Relaxed structures: Mg4ZnO5

In Mg4ZnO5, a fraction x of the Zn atoms was replaced by Cd. Every composition used one cell of 20 atoms with 2 of these sites, and the atoms and the lattice relaxed.

Mg8ZnCdO10 (C2/m), relaxed in PBEsol (VASP):
{"group": "C2/m", "cell": {"a": 5.231, "b": 15.192, "c": 5.231, "beta": 109.39}, "sites": [["Cd", "2b", 0, 0.5, 0], ["Mg", "4g", 0, 0.1023, 0], ["Mg", "4g", 0, 0.2973, 0], ["Mg", "4h", 0, 0.2022, 0.5], ["Mg", "4h", 0, 0.3976, 0.5], ["O", "4i", 0.2357, 0, 0.2643], ["O", "8j", 0.2445, 0.1086, 0.7446], ["O", "8j", 0.2484, 0.3005, 0.7511], ["Zn", "2c", 0, 0, 0.5]]}

Mg4CdO5 (Immm), relaxed in PBEsol (VASP):
{"group": "Immm", "cell": {"a": 3.04, "b": 4.359, "c": 15.387}, "sites": [["Cd", "2c", 0, 0, 0.5], ["Mg", "4i", 0, 0, 0.1045], ["Mg", "4i", 0, 0, 0.2962], ["O", "2b", 0, 0.5, 0.5], ["O", "4j", 0, 0.5, 0.1135], ["O", "4j", 0, 0.5, 0.3007]]}
